Relaxed structures: Ba2YNbO6

A uniaxial stress strained Ba2YNbO6 along [111]. Positive strain is tensile. The atoms and the rest of the lattice relaxed, so that the only stress is the imposed one.

Ba2YNbO6 (Fm-3m), -0.75% uniaxial strain along [111], relaxed in PBE (VASP):
{"group": "R-3m", "cell": {"a": 6.026, "c": 14.619}, "sites": [["Ba", "6c", 0, 0, 0.2505], ["Nb", "3b", 0, 0, 0.5], ["O", "18h", 0.0192, 0.5096, 0.2457], ["Y", "3a", 0, 0, 0]]}

Ba2YNbO6 (Fm-3m), +0.75% uniaxial strain along [111], relaxed in PBE (VASP):
{"group": "R-3m", "cell": {"a": 6.0, "c": 14.84}, "sites": [["Ba", "6c", 0, 0, 0.2494], ["Nb", "3b", 0, 0, 0.5], ["O", "18h", 0.0181, 0.5091, 0.245], ["Y", "3a", 0, 0, 0]]}

Ba2YNbO6 (Fm-3m), +1.5% uniaxial strain along [111], relaxed in PBE (VASP):
{"group": "R-3m", "cell": {"a": 5.987, "c": 14.95}, "sites": [["Ba", "6c", 0, 0, 0.2486], ["Nb", "3b", 0, 0, 0.5], ["O", "18h", 0.0175, 0.5088, 0.2446], ["Y", "3a", 0, 0, 0]]}

Ba2YNbO6 (Fm-3m), +1.5% uniaxial strain along [111], other dimensions held, relaxed in PBE (VASP):
{"group": "R-3m", "cell": {"a": 6.013, "c": 14.95}, "sites": [["Ba", "6c", 0, 0, 0.2489], ["Nb", "3b", 0, 0, 0.5], ["O", "18h", 0.018, 0.509, 0.2447], ["Y", "3a", 0, 0, 0]]}
